Relaxed structures: Fe5Co

The amount of Zn in Fe5Co was varied, by putting it in place of one Fe atom (site 2 of 5) in cells of 48 and 12 atoms. In each cell the atoms and the lattice relaxed.

Fe5Co (P-3m1), relaxed in r2SCAN:
{"group": "P-3m1", "cell": {"a": 2.432, "c": 23.127}, "sites": [["Co", "2d", "1/3", "2/3", 0.2084], ["Fe", "2d", "1/3", "2/3", 0.0416], ["Fe", "2d", "1/3", "2/3", 0.3751], ["Fe", "2d", "1/3", "2/3", 0.5419], ["Fe", "2d", "1/3", "2/3", 0.707], ["Fe", "2d", "1/3", "2/3", 0.876]]}

Fe5Co (P-3m1), relaxed in PBEsol:
{"group": "P-3m1", "cell": {"a": 2.428, "c": 23.095}, "sites": [["Co", "2d", "1/3", "2/3", 0.2084], ["Fe", "2d", "1/3", "2/3", 0.0416], ["Fe", "2d", "1/3", "2/3", 0.3751], ["Fe", "2d", "1/3", "2/3", 0.5419], ["Fe", "2d", "1/3", "2/3", 0.7071], ["Fe", "2d", "1/3", "2/3", 0.8759]]}

Zn substituting for Fe (site 2 of 5) in Fe5Co (P-3m1), 2.5% Zn, spin-polarized, relaxed in r2SCAN:
{"group": "P3m1", "cell": {"a": 5.044, "c": 26.038}, "sites": [["Co", "1a", 0, 0, 0.7923], ["Co", "1b", "1/3", "2/3", 0.2085], ["Co", "3d", 0.0103, 0.5051, 0.7924], ["Co", "3d", 0.3354, 0.1677, 0.2075], ["Fe", "1a", 0, 0, 0.289], ["Fe", "1a", 0, 0, 0.4575], ["Fe", "1a", 0, 0, 0.6269], ["Fe", "1a", 0, 0, 0.9579], ["Fe", "1b", "1/3", "2/3", 0.0423], ["Fe", "1b", "1/3", "2/3", 0.3731], ["Fe", "1b", "1/3", "2/3", 0.5416], ["Fe", "1b", "1/3", "2/3", 0.7082], ["Fe", "1b", "1/3", "2/3", 0.8767], ["Fe", "3d", 0, 0.5, 0.4574], ["Fe", "3d", 0.0009, 0.5004, 0.2893], ["Fe", "3d", 0.0028, 0.5014, 0.1264], ["Fe", "3d", 0.3329, 0.1664, 0.3731], ["Fe", "3d", 0.3334, 0.1667, 0.5418], ["Fe", "3d", 0.3349, 0.1674, 0.874], ["Fe", "3d", 0.3351, 0.1676, 0.7106], ["Fe", "3d", 0.3361, 0.168, 0.0429], ["Fe", "3d", 0.5001, 0.0003, 0.959], ["Fe", "3d", 0.5005, 0.0011, 0.6257], ["Zn", "1a", 0, 0, 0.1259]]}

Zn substituting for Fe (site 2 of 5) in Fe5Co (P-3m1), 2.5% Zn, spin-polarized, relaxed in PBEsol (doubtful):
{"group": "P3m1", "cell": {"a": 4.879, "c": 23.346}, "sites": [["Co", "1a", 0, 0, 0.7904], ["Co", "1b", "1/3", "2/3", 0.2107], ["Co", "3d", 0.0005, 0.5002, 0.7904], ["Co", "3d", 0.3363, 0.1681, 0.2118], ["Fe", "1a", 0, 0, 0.2956], ["Fe", "1a", 0, 0, 0.4591], ["Fe", "1a", 0, 0, 0.6247], ["Fe", "1a", 0, 0, 0.9568], ["Fe", "1b", "1/3", "2/3", 0.0389], ["Fe", "1b", "1/3", "2/3", 0.3768], ["Fe", "1b", "1/3", "2/3", 0.5424], ["Fe", "1b", "1/3", "2/3", 0.7061], ["Fe", "1b", "1/3", "2/3", 0.8751], ["Fe", "3d", 0.0001, 0.5, 0.956], ["Fe", "3d", 0.3341, 0.167, 0.3765], ["Fe", "3d", 0.3346, 0.1673, 0.7065], ["Fe", "3d", 0.3347, 0.1674, 0.8743], ["Fe", "3d", 0.3348, 0.1674, 0.5422], ["Fe", "3d", 0.3403, 0.1701, 0.0381], ["Fe", "3d", 0.5003, 0.0006, 0.6249], ["Fe", "3d", 0.5005, 0.001, 0.295], ["Fe", "3d", 0.5006, 0.0012, 0.4595], ["Fe", "3d", 0.5012, 0.0024, 0.1243], ["Zn", "1a", 0, 0, 0.1253]]}

Zn substituting for Fe (site 2 of 5) in Fe5Co (P-3m1), 10% Zn, spin-polarized, relaxed in r2SCAN:
12
Lattice="2.5204 0 0 -1.2602 2.1828 0 0 0 26.1248" pbc="T T T"
Fe 0 1.455 1.089
Zn 1.26 0.728 3.3
Co 0 1.455 5.46
Fe 1.26 0.728 7.578
Fe 0 1.455 9.764
Fe 1.26 0.728 11.957
Fe 0 1.455 14.154
Fe 1.26 0.728 16.349
Fe 0 1.455 18.538
Co 1.26 0.728 20.689
Fe 0 1.455 22.841
Fe 1.26 0.728 25.029

Zn substituting for Fe (site 2 of 5) in Fe5Co (P-3m1), 10% Zn, spin-polarized, relaxed in PBEsol (doubtful: it relaxed to a cell whose proportions differ from the given one's by over 8%):
12
Lattice="2.4444 0 0 -1.2222 2.1169 0 0 0 23.4204" pbc="T T T"
Fe 0 1.411 0.776
Zn 1.222 0.706 2.926
Co 0 1.411 5.059
Fe 1.222 0.706 6.982
Fe 0 1.411 8.876
Fe 1.222 0.706 10.799
Fe 0 1.411 12.725
Fe 1.222 0.706 14.636
Fe 0 1.411 16.527
Co 1.222 0.706 18.468
Fe 0 1.411 20.43
Fe 1.222 0.706 22.318
